Cs7RbAs2I2 (Pm)

This crystal was modelled from Cs4AsI (C2/m) by rearranging the As and I atoms into a pattern of space group P2/m, then replacing 12.5% of the Cs by Rb in an ordered pattern.

How was it computed?
Structure relaxed by r2SCAN in the program VASP. Also run on that structure: the hybrid HSE06 (VASP) and MS-PBEl (VASP). Relaxed separately: PBEsol (VASP).

Computing times, on virtual CPUs of a shared Intel Xeon server
Method | k-points | One run
r2SCAN (VASP) | 4×3×2 | not given
r2SCAN (GPAW) | 4×3×2 | 9.6 min on 8 CPUs
PBEsol (VASP) | 4×3×2 | not given
MS-PBEl (VASP) | 4×3×2 | not given
HSE06 (VASP) | 2×1×1 | not given
One run is the wall time to compute the 12-atom cell from scratch, at fixed geometry with those k-points, plus any analysis of its bands, orbitals and charges, which differs between methods.

Spin-orbit coupling is left out of the properties listed below, though the crystal holds I. The formation energy's elemental references include the I2 molecule. MS-PBEl is a meta-GGA “made simple”, meant for molecules on metals. MS-PBEl typically makes a semiconductor's gap 0.7 eV too narrow.

What does the calculation predict?
Band gap (eV): r2SCAN gives 0.11, HSE06 gives 0.29, PBEsol gives 0.00, MS-PBEl gives 0.31
Formation energy (eV/atom): r2SCAN gives −0.893, PBEsol gives −0.751
Volume per atom (Å³): r2SCAN gives 58.30, PBEsol gives 55.42

The r2SCAN gap is so narrow that the bands may be crossed or inverted. The hybrid sX-LDA in the program VASP has no result, as it failed a test of convergence. The machine-learned potential SevenNet-0 has no result, as it relaxes the crystal to another structure.

Where are the atoms?
The crystal is monoclinic (Pm). Its primitive cell in extended XYZ format, in Å:
12
Lattice="-1.8032 -3.1627 5.1745 1.6881 -9.2899 -5.0899 9.1605 3.1635 5.1259" pbc="T T T"
As 1.716 -9.266 -5.066
As 5.32 -9.278 0.051
I 9.086 -3.054 5.168
I 5.432 -3.063 0.021
Rb 2.009 -9.797 -1.42
Cs 7.368 -6.452 -1.376
Cs 5.278 -2.796 3.999
Cs 1.619 -2.795 -1.144
Cs 3.472 0.359 1.429
Cs 7.1 0.389 6.58
Cs 9.268 -3.303 1.211
Cs 3.702 -6.481 1.197